Orthorhombic YFe2BGe from first principles

The starting structure is that of YRe2SiC (Cmcm), with Re replaced by Fe, C replaced by B, and Si replaced by Ge.

Method
VASP relaxed the atoms and the lattice in PBE, with PBE PAW potentials (B, Fe_pv, Ge_d, Y_sv), a 520 eV cutoff, Gaussian smearing of 0.1 eV and 7×7×4 k-points along the computed cell's own vectors. The spins are collinear and spin–orbit coupling is left out, so no moment has an orbital part. An atom's moment is the part within a sphere round it, so the atoms' moments needn't add up to the cell's. In a test, such moments on V to Ni lay typically 0.2 to 0.4 μB from measured ordered moments. In a test, a search of spin orders like the one below ended with antiparallel spins for three in four known antiferromagnets, and with parallel ones for seven in eight ferromagnets.

Computing times, on virtual CPUs of a shared Intel Xeon server
Method | k-points | Work | Runs | Total CPU time
PBE (VASP) | 7×7×4 | 1 cell of 10 atoms, relaxed | 6 | 2.7 h
A total includes any relaxation, mostly from another method's geometry, and further runs for band edges, spin states, other properties or references, whose cells and meshes can differ.

A machine-learned potential finds that the relaxed structure, once disturbed, distorts and gains about 6 meV per atom or more. The PBE formation energy is against the pure elements, each relaxed by the same method, and has no fitted corrections. In a test on known compounds, such values lay typically 0.05 eV per atom from measured enthalpies, and over 0.18 in one case of ten. It doesn't show whether the crystal is stable against other compounds.

Structure
The crystal is orthorhombic, Cmcm (No. 63), with a = 3.884 Å, b = 10.506 Å, c = 7.033 Å. These and the sites are of the conventional cell, and the computed one has 10 atoms.

Element | Site | Position | Spin moment in PBE (μB)
B | 4a | 0, 0, 0 | −0.12
Fe | 8f | 0, 0.1730, 0.0655 | 1.23
Ge | 4c | 0, 0.7361, 1/4 | −0.05
Y | 4c | 0, 0.4536, 1/4 | −0.08

Results
Property | Method and value
Net spin moment of the 10-atom cell | PBE gives 4.30 μB
Formation energy | PBE gives −0.370 eV/atom
Volume | PBE gives 14.35 Å³ per atom

In PBE the state given has parallel spins, and no gap or one of under 0.1 eV. Its spins started with sizes of 3 μB on Fe. The crystal was first relaxed from a start with parallel spins, and two other patterns of signs were then tried at that geometry. The first state is the one given. The nearest other had antiparallel spins that cancel, and lay 11 meV per atom of Fe above it. An order that wasn't tried may lie lower. The relaxation kept the symmetry of the atoms and their starting spins. Any distortions of under 0.02 Å were then averaged out.